SnCd5S3Te3 (Cm)

SnCd5S3Te3 was modelled from SnGe5S3Te3 (Cm; itself made from GeTe by substitution) by replacing Ge by Cd.

How was it computed?
We optimised the atoms and lattice with plane-wave PBEsol in VASP, keeping the symmetry.

Computing times, on virtual CPUs of a shared Intel Xeon server
Method | k-points | One run
PBEsol (VASP) | 8×5×8 | 2.8 min on 12 CPUs
One run is the wall time to compute the 12-atom cell from scratch, at fixed geometry with those k-points, plus any analysis of its bands, orbitals and charges, which differs between methods.

A machine-learned potential finds that this structure, once disturbed, distorts and gains at least 41 meV per atom. The formation energy's elemental references include the S8 molecule. The density of states is a broadened average over interpolated bands, and can be 20% or more from the value at the Fermi level itself.

What does the calculation predict?
Formation energy (eV/atom): PBEsol gives −0.363
Volume per atom (Å³): PBEsol gives 24.20
Density of states within 0.4 eV of E_F (states/eV per atom): PBEsol gives 0.18

It has no band gap in PBEsol. The machine-learned potential PET-OMat-S has no result, as it relaxes the crystal to another structure.

Where are the atoms?
data_SnCd5S3Te3
_symmetry_space_group_name_H-M 'Cm'
_symmetry_Int_Tables_number 8
_cell_length_a 21.124
_cell_length_b 4.061
_cell_length_c 7.169
_cell_angle_alpha 90
_cell_angle_beta 109.22
_cell_angle_gamma 90
loop_
_atom_site_label
_atom_site_fract_x
_atom_site_fract_y
_atom_site_fract_z
S1 0.9162 0 0.5867
S2 0.5805 0 0.8963
S3 0.7486 0 0.7428
Cd1 0.0105 0 0.9656
Cd2 0.6702 0 0.3634
Cd3 0.4927 0 0.538
Cd4 0.8416 0 0.1911
Cd5 0.1641 0 0.8163
Sn1 0.3283 0 0.6771
Te1 0.2448 0 0.2208
Te2 0.4236 0 0.0895
Te3 0.0789 0 0.4124